Relaxed structures: WMo2VTe8

One point defect at a time was put into WMo2VTe8: V-on-Te antisite (site 2 of 4); Te vacancy (site 3 of 4). The perfect cell has 24 atoms. Its lattice was held, and the atoms relaxed.

WMo2VTe8 (Pmm2), spin-polarized, relaxed in r2SCAN+rVV10:
{"group": "Pmm2", "cell": {"a": 3.549, "b": 14.074, "c": 6.182}, "sites": [["Mo", "1a", 0, 0, 0.1659], ["Mo", "1c", 0.5, 0, 0.666], ["Te", "2g", 0, 0.127, 0.8329], ["Te", "2g", 0, 0.3738, 0.1649], ["Te", "2h", 0.5, 0.1271, 0.3331], ["Te", "2h", 0.5, 0.3749, 0.6703], ["V", "1b", 0, 0.5, 0.8333], ["W", "1d", 0.5, 0.5, 0.3324]]}

A neutral V-on-Te antisite (site 2 of 4) in WMo2VTe8 (Pmm2), 24-atom cell, spin-polarized, relaxed in r2SCAN+rVV10:
24
Lattice="7.0982 0 0 3.5491 0 -6.1818 0 14.0744 0" pbc="T T T"
Te 5.324 5.278 -5.159
Te 8.873 5.264 -5.155
Te 5.324 8.823 -5.157
Te 8.873 8.82 -5.173
Mo 5.324 14.024 -5.158
Mo 8.873 14.051 -5.131
Te 3.566 1.785 -4.135
Te 7.082 1.785 -4.135
W 3.546 7.05 -4.128
W 7.102 7.05 -4.128
Te 3.558 12.223 -4.131
Te 7.089 12.223 -4.131
Mo 3.526 14.051 -2.082
Mo 7.121 14.051 -2.082
Te 3.543 5.287 -2.037
Te 7.104 5.287 -2.037
Te 3.561 8.801 -2.029
Te 7.086 8.801 -2.029
Te 5.324 1.721 -1.036
Te 1.775 1.783 -1.017
V 5.324 7.028 -1.024
V 1.775 7.053 -1.025
Te 1.775 12.224 -1.024
V 5.324 12.58 -1.036

A neutral V-on-Te antisite (site 2 of 4) in WMo2VTe8 (Pmm2), 24-atom cell, spin-polarized, relaxed in rVV10:
24
Lattice="7.2109 0 0 3.6054 0 -6.2749 0 14.0788 0" pbc="T T T"
Te 9.014 8.844 -5.262
Mo 9.014 14.023 -5.318
Te 5.408 5.273 -5.245
Te 9.014 5.262 -5.238
Te 5.408 8.847 -5.244
Mo 5.408 14.026 -5.236
Te 3.615 1.781 -4.197
Te 7.201 1.781 -4.197
W 3.603 7.062 -4.165
W 7.214 7.062 -4.165
Te 3.616 12.199 -4.196
Te 7.2 12.199 -4.196
Te 3.598 5.271 -2.058
Te 7.218 5.271 -2.058
Mo 3.672 14.027 -2.064
Mo 7.144 14.027 -2.064
Te 3.623 8.844 -2.047
Te 7.193 8.844 -2.047
Te 5.408 1.857 -1.054
V 5.408 7.034 -1.054
V 1.803 7.066 -1.055
V 5.408 12.523 -1.061
Te 1.803 1.779 -1.04
Te 1.803 12.203 -1.039

A neutral Te vacancy (site 3 of 4) in WMo2VTe8 (Pmm2), 24-atom cell, spin-polarized, relaxed in r2SCAN+rVV10 (doubtful: the cell, or its vacuum, may be too small for this result):
23
Lattice="7.0982 0 0 3.5491 0 -6.1818 0 14.0744 0" pbc="T T T"
Te 8.873 5.287 -5.31
Te 8.873 8.944 -5.31
Te 5.324 7.111 -5.184
Mo 5.324 0.078 -5.131
Mo 8.873 0.079 -5.136
Te 3.549 1.871 -4.112
Te 7.099 1.871 -4.112
Te 3.549 12.36 -4.112
Te 7.099 12.36 -4.112
W 3.092 7.116 -3.725
W 7.556 7.116 -3.725
Mo 3.545 0.078 -2.058
Mo 7.102 0.078 -2.058
Te 3.581 5.145 -2.023
Te 7.067 5.145 -2.023
Te 3.58 9.085 -2.022
Te 7.067 9.085 -2.022
V 1.775 7.115 -1.607
V 5.324 7.115 -1.176
Te 1.775 1.858 -1.009
Te 5.324 1.853 -1.018
Te 1.775 12.374 -1.009
Te 5.324 12.379 -1.018

A neutral Te vacancy (site 3 of 4) in WMo2VTe8 (Pmm2), 24-atom cell, spin-polarized, relaxed in rVV10 (doubtful: the cell, or its vacuum, may be too small for this result):
23
Lattice="7.2109 0 0 3.6054 0 -6.2749 0 14.0788 0" pbc="T T T"
Te 9.014 5.262 -5.391
Te 9.014 8.973 -5.391
Te 5.408 7.116 -5.263
Mo 5.408 0.078 -5.21
Mo 9.014 0.078 -5.213
Te 3.606 1.903 -4.177
Te 7.211 1.903 -4.177
Te 3.606 12.332 -4.177
Te 7.211 12.332 -4.177
W 3.14 7.118 -3.783
W 7.676 7.118 -3.783
Mo 3.599 0.078 -2.094
Mo 7.217 0.078 -2.094
Te 3.639 5.125 -2.042
Te 7.177 5.125 -2.042
Te 3.639 9.111 -2.042
Te 7.177 9.111 -2.042
V 1.803 7.118 -1.634
V 5.408 7.118 -1.196
Te 1.803 1.888 -1.026
Te 5.408 1.877 -1.036
Te 1.803 12.347 -1.026
Te 5.408 12.358 -1.036
